Relaxed structures: Au7Bi

One point defect at a time was put into Au7Bi: Au vacancy (next to 10 Au and 2 Bi); Au-on-Bi antisite; H interstitial. The perfect cell has 32 atoms. Its lattice was held, and the atoms relaxed.

Au7Bi (Fm-3m), relaxed in r2SCAN:
{"group": "Fm-3m", "cell": {"a": 8.469}, "sites": [["Au", "4a", 0, 0, 0], ["Au", "24d", 0, 0.25, 0.25], ["Bi", "4b", 0, 0, 0.5]]}

Au7Bi (Fm-3m), relaxed in PBEsol:
{"group": "Fm-3m", "cell": {"a": 8.375}, "sites": [["Au", "4a", 0, 0, 0], ["Au", "24d", 0, 0.25, 0.25], ["Bi", "4b", 0, 0, 0.5]]}

Au7Bi (Fm-3m), relaxed in r2SCAN+rVV10:
{"group": "Fm-3m", "cell": {"a": 8.414}, "sites": [["Au", "4a", 0, 0, 0], ["Au", "24d", 0, 0.25, 0.25], ["Bi", "4b", 0, 0, 0.5]]}

A neutral Au vacancy (next to 10 Au and 2 Bi) in Au7Bi (Fm-3m), 32-atom cell, relaxed in r2SCAN:
{"group": "Cmmm", "cell": {"a": 11.977, "b": 11.977, "c": 8.469}, "sites": [["Au", "2b", 0, 0.5, 0], ["Au", "2c", 0, 0.5, 0.5], ["Au", "2d", 0, 0, 0.5], ["Au", "4e", 0.25, 0.25, 0], ["Au", "4f", 0.25, 0.25, 0.5], ["Au", "4h", 0.2476, 0.5, 0.5], ["Au", "4i", 0, 0.245, 0], ["Au", "16r", 0.121, 0.1262, 0.2536], ["Au", "16r", 0.1274, 0.3775, 0.2408], ["Bi", "4g", 0.2264, 0, 0], ["Bi", "4j", 0, 0.2573, 0.5]]}

A neutral Au vacancy (next to 10 Au and 2 Bi) in Au7Bi (Fm-3m), 32-atom cell, relaxed in PBEsol:
{"group": "Cmmm", "cell": {"a": 11.844, "b": 11.844, "c": 8.375}, "sites": [["Au", "2b", 0, 0.5, 0], ["Au", "2c", 0, 0.5, 0.5], ["Au", "2d", 0, 0, 0.5], ["Au", "4e", 0.25, 0.25, 0], ["Au", "4f", 0.25, 0.25, 0.5], ["Au", "4h", 0.2475, 0.5, 0.5], ["Au", "4i", 0, 0.2447, 0], ["Au", "16r", 0.1216, 0.1264, 0.2542], ["Au", "16r", 0.1272, 0.3773, 0.2411], ["Bi", "4g", 0.2266, 0, 0], ["Bi", "4j", 0, 0.2571, 0.5]]}

A neutral Au vacancy (next to 10 Au and 2 Bi) in Au7Bi (Fm-3m), 32-atom cell, relaxed in r2SCAN+rVV10:
{"group": "Cmmm", "cell": {"a": 11.899, "b": 11.899, "c": 8.414}, "sites": [["Au", "2b", 0, 0.5, 0], ["Au", "2c", 0, 0.5, 0.5], ["Au", "2d", 0, 0, 0.5], ["Au", "4e", 0.25, 0.25, 0], ["Au", "4f", 0.25, 0.25, 0.5], ["Au", "4h", 0.2476, 0.5, 0.5], ["Au", "4i", 0, 0.2444, 0], ["Au", "16r", 0.1212, 0.1261, 0.2535], ["Au", "16r", 0.1272, 0.3773, 0.241], ["Bi", "4g", 0.2263, 0, 0], ["Bi", "4j", 0, 0.257, 0.5]]}

A neutral Au-on-Bi antisite in Au7Bi (Fm-3m), 32-atom cell, relaxed in r2SCAN:
{"group": "Pm-3m", "cell": {"a": 8.469}, "sites": [["Au", "1a", 0, 0, 0], ["Au", "1b", 0.5, 0.5, 0.5], ["Au", "3c", 0, 0.5, 0.5], ["Au", "12i", 0, 0.2511, 0.2511], ["Au", "12j", 0.256, 0.256, 0.5], ["Bi", "3d", 0, 0, 0.5]]}

A neutral Au-on-Bi antisite in Au7Bi (Fm-3m), 32-atom cell, relaxed in PBEsol:
{"group": "Pm-3m", "cell": {"a": 8.375}, "sites": [["Au", "1a", 0, 0, 0], ["Au", "1b", 0.5, 0.5, 0.5], ["Au", "3c", 0, 0.5, 0.5], ["Au", "12i", 0, 0.2511, 0.2511], ["Au", "12j", 0.2557, 0.2557, 0.5], ["Bi", "3d", 0, 0, 0.5]]}

A neutral Au-on-Bi antisite in Au7Bi (Fm-3m), 32-atom cell, relaxed in r2SCAN+rVV10:
{"group": "Pm-3m", "cell": {"a": 8.414}, "sites": [["Au", "1a", 0, 0, 0], ["Au", "1b", 0.5, 0.5, 0.5], ["Au", "3c", 0, 0.5, 0.5], ["Au", "12i", 0, 0.2511, 0.2511], ["Au", "12j", 0.2557, 0.2557, 0.5], ["Bi", "3d", 0, 0, 0.5]]}

A neutral H interstitial in Au7Bi (Fm-3m), 32-atom cell, relaxed in r2SCAN:
{"group": "R3m", "cell": {"a": 11.977, "c": 14.669}, "sites": [["Au", "3a", 0, 0, 0.9967], ["Au", "9b", 0.0835, 0.1671, 0.669], ["Au", "9b", 0.0903, 0.1806, 0.1737], ["Au", "9b", 0.1658, 0.0829, 0.8352], ["Au", "9b", 0.1669, 0.0835, 0.3359], ["Au", "9b", 0.1676, 0.3352, 0.3383], ["Au", "18c", 0.0004, 0.25, 0.0042], ["Au", "18c", 0.0032, 0.251, 0.5038], ["Bi", "3a", 0, 0, 0.5018], ["Bi", "9b", 0.0015, 0.5008, 0.5034], ["H", "3a", 0, 0, 0.1275]]}

A neutral H interstitial in Au7Bi (Fm-3m), 32-atom cell, relaxed in PBEsol:
{"group": "R3m", "cell": {"a": 11.844, "c": 14.506}, "sites": [["Au", "3a", 0, 0, 0.9966], ["Au", "9b", 0.0834, 0.1667, 0.6694], ["Au", "9b", 0.0897, 0.1793, 0.1731], ["Au", "9b", 0.1664, 0.0832, 0.8352], ["Au", "9b", 0.1672, 0.0836, 0.3364], ["Au", "9b", 0.1675, 0.3351, 0.3382], ["Au", "18c", 0.0001, 0.2499, 0.0036], ["Au", "18c", 0.0026, 0.2506, 0.5038], ["Bi", "3a", 0, 0, 0.5021], ["Bi", "9b", 0.0009, 0.5004, 0.5032], ["H", "3a", 0, 0, 0.1308]]}

A neutral H interstitial in Au7Bi (Fm-3m), 32-atom cell, relaxed in r2SCAN+rVV10:
{"group": "R3m", "cell": {"a": 11.899, "c": 14.574}, "sites": [["Au", "3a", 0, 0, 0.9963], ["Au", "9b", 0.0835, 0.1669, 0.6693], ["Au", "9b", 0.09, 0.1799, 0.1735], ["Au", "9b", 0.1663, 0.0831, 0.8351], ["Au", "9b", 0.167, 0.0835, 0.3362], ["Au", "9b", 0.1676, 0.3352, 0.3383], ["Au", "18c", 0.0003, 0.2499, 0.0039], ["Au", "18c", 0.0028, 0.2507, 0.5038], ["Bi", "3a", 0, 0, 0.502], ["Bi", "9b", 0.0013, 0.5006, 0.5034], ["H", "3a", 0, 0, 0.1288]]}
